Relaxed structures: HfZrTi2N4

In HfZrTi2N4, every Zr atom was replaced by V, Nb or Ta. Each began in the structure of HfZrTi2N4, and the atoms and the lattice relaxed within its symmetry.

HfZrTi2N4 (Cmmm), relaxed in LDA (VASP):
{"group": "Cmmm", "cell": {"a": 6.176, "b": 8.713, "c": 3.087}, "sites": [["Hf", "2b", 0, 0.5, 0], ["N", "4h", 0.2453, 0.5, 0.5], ["N", "4i", 0, 0.2521, 0], ["Ti", "4f", 0.25, 0.25, 0.5], ["Zr", "2a", 0, 0, 0]]}

HfZrTi2N4 (Cmmm), relaxed in TM (VASP):
{"group": "Cmmm", "cell": {"a": 6.253, "b": 8.822, "c": 3.125}, "sites": [["Hf", "2b", 0, 0.5, 0], ["N", "4h", 0.2446, 0.5, 0.5], ["N", "4i", 0, 0.2524, 0], ["Ti", "4f", 0.25, 0.25, 0.5], ["Zr", "2a", 0, 0, 0]]}

HfVTi2N4 (Cmmm), relaxed in PBEsol (our DFT code):
{"group": "Cmmm", "cell": {"a": 5.989, "b": 8.509, "c": 3.026}, "sites": [["Hf", "2b", 0, 0.5, 0], ["N", "4h", 0.2394, 0, 0.5], ["N", "4i", 0, 0.2449, 0], ["Ti", "4f", 0.25, 0.25, 0.5], ["V", "2a", 0, 0, 0]]}

HfVTi2N4 (Cmmm), relaxed in TM (VASP):
{"group": "Cmmm", "cell": {"a": 6.021, "b": 8.565, "c": 3.049}, "sites": [["Hf", "2b", 0, 0.5, 0], ["N", "4h", 0.2419, 0, 0.5], ["N", "4i", 0, 0.2462, 0], ["Ti", "4f", 0.25, 0.25, 0.5], ["V", "2a", 0, 0, 0]]}

HfNbTi2N4 (Cmmm), relaxed in TM (VASP):
{"group": "Cmmm", "cell": {"a": 6.18, "b": 8.711, "c": 3.085}, "sites": [["Hf", "2b", 0, 0.5, 0], ["N", "4h", 0.2479, 0.5, 0.5], ["N", "4i", 0, 0.2504, 0], ["Nb", "2a", 0, 0, 0], ["Ti", "4f", 0.25, 0.25, 0.5]]}

HfTaTi2N4 (Cmmm), relaxed in PBEsol (our DFT code):
{"group": "Cmmm", "cell": {"a": 6.148, "b": 8.649, "c": 3.066}, "sites": [["Hf", "2b", 0, 0.5, 0], ["N", "4h", 0.2466, 0, 0.5], ["N", "4i", 0, 0.2477, 0], ["Ta", "2a", 0, 0, 0], ["Ti", "4f", 0.25, 0.25, 0.5]]}

HfTaTi2N4 (Cmmm), relaxed in LDA (VASP):
{"group": "Cmmm", "cell": {"a": 6.108, "b": 8.597, "c": 3.047}, "sites": [["Hf", "2b", 0, 0.5, 0], ["N", "4h", 0.2477, 0, 0.5], ["N", "4i", 0, 0.2483, 0], ["Ta", "2a", 0, 0, 0], ["Ti", "4f", 0.25, 0.25, 0.5]]}

HfTaTi2N4 (Cmmm), relaxed in TM (VASP):
{"group": "Cmmm", "cell": {"a": 6.177, "b": 8.697, "c": 3.082}, "sites": [["Hf", "2b", 0, 0.5, 0], ["N", "4h", 0.2483, 0, 0.5], ["N", "4i", 0, 0.2485, 0], ["Ta", "2a", 0, 0, 0], ["Ti", "4f", 0.25, 0.25, 0.5]]}

HfTaTi2N4 (Cmmm), held on the lattice of HfZrTi2N4, relaxed in r2SCAN (our DFT code):
{"group": "Cmmm", "cell": {"a": 6.258, "b": 8.826, "c": 3.128}, "sites": [["Hf", "2b", 0, 0.5, 0], ["N", "4h", 0.2473, 0, 0.5], ["N", "4i", 0, 0.2478, 0], ["Ta", "2a", 0, 0, 0], ["Ti", "4f", 0.25, 0.25, 0.5]]}

HfTaTi2N4 (Cmmm), held on the lattice of HfZrTi2N4, relaxed in PBEsol (our DFT code):
{"group": "Cmmm", "cell": {"a": 6.216, "b": 8.769, "c": 3.108}, "sites": [["Hf", "2b", 0, 0.5, 0], ["N", "4h", 0.2465, 0, 0.5], ["N", "4i", 0, 0.2476, 0], ["Ta", "2a", 0, 0, 0], ["Ti", "4f", 0.25, 0.25, 0.5]]}

HfTaTi2N4 (Cmmm), held on the lattice of HfZrTi2N4, relaxed in TM (VASP):
{"group": "Cmmm", "cell": {"a": 6.253, "b": 8.821, "c": 3.125}, "sites": [["Hf", "2b", 0, 0.5, 0], ["N", "4h", 0.2484, 0, 0.5], ["N", "4i", 0, 0.2484, 0], ["Ta", "2a", 0, 0, 0], ["Ti", "4f", 0.25, 0.25, 0.5]]}
